Relaxed structures: RbHS

Films of RbHS with (010) faces were cut to different thicknesses. Each has the bulk's composition, and bare surfaces. The in-plane lattice was held at the bulk's, and all atoms relaxed.

RbHS (P21/m), relaxed in HSE06:
{"group": "P2_1/m", "cell": {"a": 4.639, "b": 5.157, "c": 6.959, "beta": 100.99}, "sites": [["H", "2e", 0.4881, 0.75, 0.1064], ["Rb", "2e", 0.2298, 0.25, 0.2624], ["S", "2e", 0.2627, 0.25, 0.7586]]}

RbHS (P21/m), relaxed in r2SCAN+D3(BJ):
{"group": "P2_1/m", "cell": {"a": 4.515, "b": 5.115, "c": 6.833, "beta": 102.11}, "sites": [["H", "2e", 0.4745, 0.75, 0.1014], ["Rb", "2e", 0.2323, 0.25, 0.262], ["S", "2e", 0.2647, 0.25, 0.761]]}

The (010) surface of RbHS (P21/m), 5.0 Å film, relaxed in HSE06:
6
Lattice="6.9606 0.056 0 -0.933 4.5524 0 0 0 15.5219" pbc="T T F"
H 5.032 2.204 5.787
S 4.914 1.082 6.516
Rb 1.475 1.168 6.715
Rb 4.552 3.44 8.807
S 1.114 3.527 9.006
H 0.996 2.404 9.735

The (010) surface of RbHS (P21/m), 5.0 Å film, relaxed in PBEsol:
6
Lattice="6.8132 -0.0008 0 -0.9495 4.4528 0 0 0 15.5219" pbc="T T F"
H 4.91 2.154 5.852
S 4.8 0.989 6.539
Rb 1.429 1.144 6.701
Rb 4.435 3.308 8.821
S 1.064 3.464 8.983
H 0.953 2.298 9.67

The (010) surface of RbHS (P21/m), 5.0 Å film, relaxed in r2SCAN:
6
Lattice="6.9039 0.0155 0 -0.9515 4.5056 0 0 0 15.5219" pbc="T T F"
H 4.993 2.162 5.845
S 4.877 1.008 6.524
Rb 1.455 1.169 6.674
Rb 4.497 3.352 8.847
S 1.076 3.513 8.998
H 0.96 2.359 9.677

The (010) surface of RbHS (P21/m), 5.0 Å film, relaxed in r2SCAN+D3(BJ):
6
Lattice="6.8337 -0.0034 0 -0.9539 4.4344 0 0 0 15.5219" pbc="T T F"
H 4.927 2.131 5.859
S 4.83 0.957 6.508
Rb 1.437 1.168 6.647
Rb 4.443 3.263 8.875
S 1.05 3.474 9.014
H 0.953 2.3 9.663

The (010) surface of RbHS (P21/m), 10.1 Å film, relaxed in HSE06:
12
Lattice="6.9606 0.056 0 -0.933 4.5524 0 0 0 20.5658" pbc="T T F"
H 4.848 2.323 5.847
S 4.865 1.151 6.507
Rb 1.419 1.077 6.604
Rb 4.362 3.516 8.924
S 0.956 3.374 9.029
H 0.166 2.293 9.139
H 5.862 2.316 11.427
S 5.072 1.234 11.536
Rb 1.665 1.093 11.641
Rb 4.608 3.532 13.962
S 1.162 3.457 14.059
H 1.179 2.286 14.719

The (010) surface of RbHS (P21/m), 10.1 Å film, relaxed in PBEsol:
12
Lattice="6.8132 -0.0008 0 -0.9495 4.4528 0 0 0 20.5658" pbc="T T F"
H 4.663 2.237 5.918
S 4.7 1.048 6.573
Rb 1.321 1.02 6.669
Rb 4.212 3.389 8.952
S 0.861 3.259 9.071
H 0.063 2.169 9.223
H 5.801 2.283 11.343
S 5.003 1.193 11.495
Rb 1.652 1.063 11.614
Rb 4.543 3.432 13.897
S 1.164 3.404 13.993
H 1.2 2.215 14.648

The (010) surface of RbHS (P21/m), 10.1 Å film, relaxed in r2SCAN:
12
Lattice="6.9039 0.0155 0 -0.9515 4.5056 0 0 0 20.5658" pbc="T T F"
H 4.787 2.259 5.879
S 4.822 1.078 6.52
Rb 1.397 1.054 6.59
Rb 4.317 3.439 8.942
S 0.919 3.32 9.033
H 0.142 2.228 9.14
H 5.81 2.293 11.426
S 5.033 1.202 11.533
Rb 1.636 1.082 11.624
S 1.13 3.444 14.046
Rb 4.555 3.467 13.976
H 1.165 2.262 14.686

The (010) surface of RbHS (P21/m), 10.1 Å film, relaxed in r2SCAN+D3(BJ):
12
Lattice="6.8337 -0.0034 0 -0.9539 4.4344 0 0 0 20.5658" pbc="T T F"
H 4.715 2.245 5.903
S 4.762 1.043 6.507
Rb 1.368 1.033 6.57
S 0.892 3.263 9.033
Rb 4.26 3.369 8.951
H 0.133 2.159 9.146
H 5.746 2.273 11.42
S 4.988 1.168 11.533
Rb 1.62 1.062 11.615
Rb 4.512 3.398 13.996
S 1.118 3.388 14.059
H 1.165 2.187 14.662

The (010) surface of RbHS (P21/m), 15.1 Å film, relaxed in HSE06:
18
Lattice="6.9606 0.056 0 -0.933 4.5524 0 0 0 25.6097" pbc="T T F"
H 4.786 2.3 5.779
S 4.807 1.136 6.452
Rb 1.36 1.068 6.551
Rb 4.326 3.505 8.871
S 0.925 3.363 8.969
H 0.113 2.307 9.146
Rb 1.607 1.051 11.545
S 5.032 1.236 11.484
H 5.71 2.395 11.486
H 0.317 2.213 14.124
S 0.996 3.373 14.125
Rb 4.42 3.557 14.065
H 5.915 2.302 16.464
S 5.103 1.245 16.64
Rb 1.701 1.104 16.739
Rb 4.668 3.54 19.059
S 1.221 3.472 19.157
H 1.241 2.309 19.83

The (010) surface of RbHS (P21/m), 15.1 Å film, relaxed in PBEsol:
18
Lattice="6.8132 -0.0008 0 -0.9495 4.4528 0 0 0 25.6097" pbc="T T F"
H 4.554 2.196 5.896
S 4.595 1.021 6.575
Rb 1.216 1.001 6.687
Rb 4.167 3.373 8.945
S 0.822 3.24 9.074
H -0.013 2.213 9.396
S 4.965 1.199 11.494
Rb 1.592 1.001 11.575
H 5.651 2.37 11.554
Rb 4.272 3.451 14.034
H 0.212 2.082 14.056
S 0.899 3.253 14.116
H 5.877 2.239 16.214
S 5.042 1.213 16.536
Rb 1.696 1.079 16.664
Rb 4.647 3.451 18.922
S 1.269 3.431 19.035
H 1.309 2.256 19.714

The (010) surface of RbHS (P21/m), 15.1 Å film, relaxed in r2SCAN:
18
Lattice="6.9039 0.0155 0 -0.9515 4.5056 0 0 0 25.6097" pbc="T T F"
H 4.731 2.256 5.839
Rb 1.344 1.044 6.545
S 4.769 1.073 6.479
Rb 4.279 3.436 8.903
S 0.886 3.309 8.983
H 0.09 2.235 9.132
Rb 1.576 1.042 11.548
S 4.99 1.202 11.495
H 5.676 2.358 11.485
H 0.277 2.163 14.125
S 0.963 3.319 14.115
Rb 4.376 3.479 14.062
H 5.862 2.286 16.477
S 5.066 1.212 16.627
Rb 1.673 1.085 16.706
S 1.183 3.448 19.131
Rb 4.608 3.477 19.065
H 1.221 2.266 19.77

The (010) surface of RbHS (P21/m), 15.1 Å film, relaxed in r2SCAN+D3(BJ):
18
Lattice="6.8337 -0.0034 0 -0.9539 4.4344 0 0 0 25.6097" pbc="T T F"
H 4.678 2.236 5.872
Rb 1.334 1.024 6.541
S 4.728 1.038 6.481
Rb 4.237 3.366 8.925
S 0.874 3.253 8.998
H 0.094 2.167 9.149
S 4.946 1.169 11.502
H 5.624 2.33 11.501
Rb 1.566 1.026 11.553
H 0.256 2.101 14.109
S 0.933 3.262 14.108
Rb 4.314 3.405 14.057
H 5.786 2.264 16.461
S 5.006 1.178 16.612
Rb 1.642 1.065 16.685
S 1.152 3.393 19.129
Rb 4.546 3.407 19.069
H 1.201 2.195 19.738

The (010) surface of RbHS (P21/m), 20.2 Å film, relaxed in HSE06:
24
Lattice="6.9606 0.056 0 -0.933 4.5524 0 0 0 30.6535" pbc="T T F"
H 4.83 2.314 5.756
S 4.844 1.138 6.407
Rb 1.397 1.065 6.491
Rb 4.347 3.503 8.831
S 0.944 3.36 8.91
H 0.131 2.299 9.052
S 5.03 1.23 11.443
Rb 1.604 1.05 11.484
H 5.712 2.387 11.453
Rb 4.41 3.55 14.026
H 0.276 2.229 14.065
S 0.99 3.366 14.054
Rb 1.618 1.059 16.627
S 5.038 1.242 16.599
H 5.752 2.379 16.589
H 0.316 2.221 19.201
S 0.998 3.379 19.21
Rb 4.423 3.558 19.169
H 5.896 2.309 21.602
S 5.084 1.249 21.743
Rb 1.681 1.105 21.823
S 1.183 3.471 24.247
Rb 4.63 3.543 24.162
H 1.198 2.294 24.898

The (010) surface of RbHS (P21/m), 20.2 Å film, relaxed in PBEsol:
24
Lattice="6.8132 -0.0008 0 -0.9495 4.4528 0 0 0 30.6535" pbc="T T F"
H 4.657 2.243 5.934
S 4.691 1.05 6.582
Rb 1.309 1.009 6.671
Rb 4.218 3.388 8.963
S 0.875 3.249 9.062
H 0.041 2.197 9.292
S 4.965 1.195 11.511
Rb 1.593 1.012 11.57
H 5.67 2.356 11.562
Rb 4.285 3.44 14.047
H 0.181 2.115 14.1
S 0.921 3.253 14.09
Rb 1.578 1.012 16.607
S 4.943 1.199 16.563
H 5.683 2.337 16.554
H 0.194 2.096 19.091
S 0.898 3.257 19.142
Rb 4.271 3.44 19.084
H 5.822 2.255 21.362
S 4.989 1.203 21.592
Rb 1.646 1.064 21.691
Rb 4.555 3.444 23.983
S 1.172 3.402 24.071
H 1.207 2.209 24.719

The (010) surface of RbHS (P21/m), 20.2 Å film, relaxed in r2SCAN:
24
Lattice="6.9039 0.0155 0 -0.9515 4.5056 0 0 0 30.6535" pbc="T T F"
H 4.759 2.269 5.812
S 4.793 1.082 6.442
Rb 1.367 1.049 6.499
S 0.903 3.312 8.936
Rb 4.295 3.442 8.869
H 0.104 2.24 9.073
Rb 1.58 1.044 11.498
S 4.993 1.205 11.461
H 5.68 2.361 11.462
Rb 4.365 3.478 14.032
H 0.243 2.175 14.063
S 0.956 3.315 14.058
Rb 1.588 1.043 16.622
S 4.996 1.206 16.595
H 5.71 2.346 16.591
H 0.272 2.161 19.191
S 0.959 3.316 19.192
Rb 4.372 3.477 19.155
H 5.849 2.282 21.58
S 5.05 1.209 21.718
Rb 1.657 1.079 21.784
S 1.16 3.439 24.212
Rb 4.585 3.473 24.155
H 1.194 2.252 24.842

The (010) surface of RbHS (P21/m), 20.2 Å film, relaxed in r2SCAN+D3(BJ):
24
Lattice="6.8337 -0.0034 0 -0.9539 4.4344 0 0 0 30.6535" pbc="T T F"
H 4.684 2.237 5.843
Rb 1.34 1.025 6.512
S 4.734 1.041 6.454
Rb 4.241 3.37 8.899
S 0.878 3.254 8.966
H 0.096 2.171 9.118
Rb 1.566 1.026 11.52
S 4.946 1.17 11.478
H 5.622 2.332 11.485
Rb 4.307 3.404 14.036
H 0.228 2.111 14.076
S 0.931 3.258 14.068
Rb 1.573 1.027 16.618
S 4.949 1.173 16.586
H 5.652 2.32 16.578
Rb 4.314 3.405 19.133
H 0.257 2.099 19.168
S 0.934 3.261 19.176
H 5.784 2.26 21.535
S 5.002 1.177 21.687
Rb 1.639 1.061 21.755
Rb 4.54 3.406 24.142
S 1.146 3.39 24.199
H 1.196 2.194 24.81
